Relaxed structures: Al4Te3S3

In Al4Te3S3, every S atom was replaced by O or Se. Each began in the structure of Al4Te3S3, and the atoms and the lattice relaxed within its symmetry.

Al4Te3S3 (Cm), relaxed in vdW-DF-C09 (SIESTA):
{"group": "Cm", "cell": {"a": 12.368, "b": 7.202, "c": 7.203, "beta": 122.18}, "sites": [["Al", "2a", 0.0004, 0, 0.7805], ["Al", "2a", 0.4999, 0.5, 0.2151], ["Al", "4b", 0.2438, 0.2746, 0.2403], ["S", "2a", 0.2805, 0.5, 0.0463], ["S", "4b", 0.0253, 0.2399, 0.0206], ["Te", "2a", 0.1555, 0, 0.641], ["Te", "2a", 0.2493, 0.5, 0.5362], ["Te", "2a", 0.403, 0, 0.3859]]}

Al4Te3O3 (Cm), relaxed in PBEsol (VASP):
{"group": "Cm", "cell": {"a": 10.762, "b": 6.851, "c": 6.659, "beta": 119.53}, "sites": [["Al", "2a", 0.018, 0, 0.8084], ["Al", "2a", 0.4794, 0.5, 0.1738], ["Al", "4b", 0.2787, 0.214, 0.7902], ["O", "2a", 0.2082, 0, 0.8824], ["O", "4b", 0.4575, 0.3167, 0.9531], ["Te", "2a", 0.1086, 0.5, 0.7083], ["Te", "2a", 0.2561, 0, 0.4443], ["Te", "2a", 0.3307, 0.5, 0.3696]]}

Al4Te3O3 (Cm), relaxed in r2SCAN (VASP):
{"group": "Cm", "cell": {"a": 10.849, "b": 6.872, "c": 6.692, "beta": 119.78}, "sites": [["Al", "2a", 0.0167, 0, 0.8085], ["Al", "2a", 0.482, 0.5, 0.1737], ["Al", "4b", 0.2785, 0.2131, 0.7952], ["O", "2a", 0.2062, 0, 0.8828], ["O", "4b", 0.4554, 0.3187, 0.9515], ["Te", "2a", 0.1098, 0.5, 0.6963], ["Te", "2a", 0.2549, 0, 0.4504], ["Te", "2a", 0.3358, 0.5, 0.3685]]}

Al4Te3Se3 (Cm), relaxed in PBEsol (VASP):
{"group": "Cm", "cell": {"a": 12.883, "b": 7.342, "c": 7.367, "beta": 122.03}, "sites": [["Al", "2a", 0.4995, 0.5, 0.7815], ["Al", "2a", 0.4998, 0.5, 0.2214], ["Al", "4b", 0.2524, 0.2263, 0.7525], ["Se", "2a", 0.2199, 0, 0.962], ["Se", "4b", 0.473, 0.2516, 0.9766], ["Te", "2a", 0.1053, 0.5, 0.6195], ["Te", "2a", 0.2408, 0, 0.4617], ["Te", "2a", 0.3572, 0.5, 0.3692]]}

Al4Te3Se3 (Cm), relaxed in r2SCAN (VASP):
{"group": "Cm", "cell": {"a": 13.06, "b": 7.428, "c": 7.435, "beta": 122.04}, "sites": [["Al", "2a", 0.4993, 0.5, 0.2195], ["Al", "2a", 0.4997, 0.5, 0.7813], ["Al", "4b", 0.253, 0.2257, 0.7545], ["Se", "2a", 0.2171, 0, 0.9554], ["Se", "4b", 0.4703, 0.2565, 0.9732], ["Te", "2a", 0.1115, 0.5, 0.6259], ["Te", "2a", 0.2369, 0, 0.4637], ["Te", "2a", 0.3623, 0.5, 0.3723]]}

Al4Te3Se3 (Cm), relaxed in vdW-DF-C09 (SIESTA):
{"group": "Cm", "cell": {"a": 12.884, "b": 7.357, "c": 7.397, "beta": 122.43}, "sites": [["Al", "2a", 0.0003, 0, 0.2249], ["Al", "2a", 0.499, 0.5, 0.7797], ["Al", "4b", 0.2524, 0.2277, 0.7526], ["Se", "2a", 0.2219, 0, 0.9654], ["Se", "4b", 0.4757, 0.25, 0.9799], ["Te", "2a", 0.1007, 0.5, 0.6105], ["Te", "2a", 0.2434, 0, 0.4644], ["Te", "2a", 0.352, 0.5, 0.3633]]}

Al4Te3Se3 (Cm), held on the lattice of Al4Te3S3, relaxed in HSE06 (VASP):
{"group": "Cm", "cell": {"a": 12.464, "b": 7.293, "c": 7.242, "beta": 121.49}, "sites": [["Al", "2a", 0.0002, 0, 0.7771], ["Al", "2a", 0.0021, 0, 0.2199], ["Al", "4b", 0.2475, 0.2735, 0.2483], ["Se", "2a", 0.2791, 0.5, 0.0377], ["Se", "4b", 0.0242, 0.2485, 0.0197], ["Te", "2a", 0.1488, 0, 0.6329], ["Te", "2a", 0.2556, 0.5, 0.5363], ["Te", "2a", 0.3974, 0, 0.3867]]}

Al4Te3Se3 (Cm), held on the lattice of Al4Te3S3, relaxed in PBEsol (VASP):
{"group": "Cm", "cell": {"a": 12.32, "b": 7.214, "c": 7.187, "beta": 121.66}, "sites": [["Al", "2a", 0.0027, 0, 0.2198], ["Al", "2a", 0.4997, 0.5, 0.775], ["Al", "4b", 0.2478, 0.2731, 0.2497], ["Se", "2a", 0.2762, 0.5, 0.0309], ["Se", "4b", 0.0209, 0.2538, 0.0156], ["Te", "2a", 0.1552, 0, 0.6382], ["Te", "2a", 0.2511, 0.5, 0.5378], ["Te", "2a", 0.4043, 0, 0.3942]]}

Al4Te3Se3 (Cm), held on the lattice of Al4Te3S3, relaxed in r2SCAN (VASP):
{"group": "Cm", "cell": {"a": 12.491, "b": 7.292, "c": 7.255, "beta": 121.71}, "sites": [["Al", "2a", 0.0002, 0, 0.7779], ["Al", "2a", 0.0022, 0, 0.2198], ["Al", "4b", 0.2475, 0.274, 0.2474], ["Se", "2a", 0.2789, 0.5, 0.0367], ["Se", "4b", 0.024, 0.2489, 0.0198], ["Te", "2a", 0.1489, 0, 0.6347], ["Te", "2a", 0.2555, 0.5, 0.5358], ["Te", "2a", 0.3978, 0, 0.3871]]}
